Trigonal Eu2MnH6 from first principles

This crystal was built from Eu2MgH6 (P-3m1) by replacing Mg by Mn.

Our DFT code relaxed the cell in PBEsol, with our DFT code's soft PAW datasets, plane waves to 420 eV, Gaussian smearing of 0.1 eV. That geometry also served for PBEsol+U+SOC (VASP; U = 6 eV on Eu f) and LDA+U (VASP; U = 6 eV on Eu f).

Computing times, on virtual CPUs of a shared AMD EPYC server
Method | k-points | One run
PBEsol (our DFT code) | 7×7×8 | 44 s on 1 CPU
PBEsol+U+SOC (VASP) | 7×7×8 | not given
LDA+U (VASP) | 7×7×8 | not given
TM (VASP) | 7×7×8 | not given
r2SCAN (VASP) | 7×7×8 | not given
HSE06 (our DFT code) | 7×7×8 | 71 s on 8 CPUs
One run is the wall time to compute the 9-atom cell from scratch, at fixed geometry with those k-points, plus any analysis of its bands, orbitals and charges, which differs between methods.

The formation energy's elemental references include antiferromagnetic fcc Mn. PBEsol: Without U the 4f levels lie too near the Fermi level. PBEsol+U+SOC: An open 4f shell can settle in one of several states; the spins' axis needn't be the easy one; the orbital moments and any gap depend on which of an open shell's states the run finds, which needn't be the lowest. LDA+U: An open 4f shell can settle in one of several states. Bulk Eu2MnH6 was computed with parallel spins. At its relaxed geometry under PBEsol, the lower of two antiparallel starts ends within 15 meV per magnetic atom, so the true order is left open.

data_Eu2MnH6
_symmetry_space_group_name_H-M 'P-3m1'
_symmetry_Int_Tables_number 164
_cell_length_a 4.9
_cell_length_b 4.9
_cell_length_c 4.111
_cell_angle_alpha 90
_cell_angle_beta 90
_cell_angle_gamma 120
loop_
_atom_site_label
_atom_site_fract_x
_atom_site_fract_y
_atom_site_fract_z
H1 0.3369 0.1685 0.2141
Mn1 0 0 0
Eu1 0.3333 0.6667 0.2764

Property | Method and value
Formation energy (eV/atom) | PBEsol gives −0.480
Spin moment per atom (μB) | PBEsol gives 1.57, PBEsol+U+SOC gives 1.66, LDA+U gives 1.66
Volume per atom (Å³) | PBEsol gives 9.50
Bulk modulus (GPa) | PBEsol gives 65

It has no band gap in PBEsol, and the states at the Fermi level are mainly Eu f. The machine-learned potential MACE-MPA-0 disagrees on the bulk modulus, giving 44 GPa.

At 0 K, PBEsol finds no imaginary vibration at the zone centre.